Relaxed structures: SnAsSe

In SnAsSe, every As atom was replaced by P or Sb. Each began in the structure of SnAsSe, and the atoms and the lattice relaxed within its symmetry.

SnPSe (Pnna), relaxed in rev-vdW-DF2 (VASP):
{"group": "Pnna", "cell": {"a": 5.355, "b": 10.671, "c": 11.497}, "sites": [["P", "8e", 0.0997, 0.5715, 0.8775], ["Se", "8e", 0.0958, 0.6699, 0.4045], ["Sn", "4c", 0.25, 0, 0.2358], ["Sn", "4d", 0.2212, 0.25, 0.75]]}

SnSbSe (Pnna), relaxed in rev-vdW-DF2 (VASP):
{"group": "Pnna", "cell": {"a": 5.766, "b": 11.527, "c": 12.063}, "sites": [["Sb", "8e", 0.0816, 0.5925, 0.8922], ["Se", "8e", 0.0959, 0.6576, 0.398], ["Sn", "4c", 0.25, 0, 0.2354], ["Sn", "4d", 0.1772, 0.25, 0.75]]}

SnSbSe (Pnna), held on the lattice of SnAsSe, relaxed in r2SCAN+rVV10 (VASP):
{"group": "Pnna", "cell": {"a": 5.445, "b": 10.858, "c": 11.87}, "sites": [["Sb", "8e", 0.0721, 0.595, 0.8946], ["Se", "8e", 0.0926, 0.6591, 0.4033], ["Sn", "4c", 0.25, 0, 0.233], ["Sn", "4d", 0.1828, 0.25, 0.75]]}

SnSbSe (Pnna), held on the lattice of SnAsSe, relaxed in rev-vdW-DF2 (VASP):
{"group": "Pnna", "cell": {"a": 5.507, "b": 10.944, "c": 11.597}, "sites": [["Sb", "8e", 0.0718, 0.5954, 0.8969], ["Se", "8e", 0.1055, 0.6644, 0.4097], ["Sn", "4c", 0.25, 0, 0.2301], ["Sn", "4d", 0.1754, 0.25, 0.75]]}
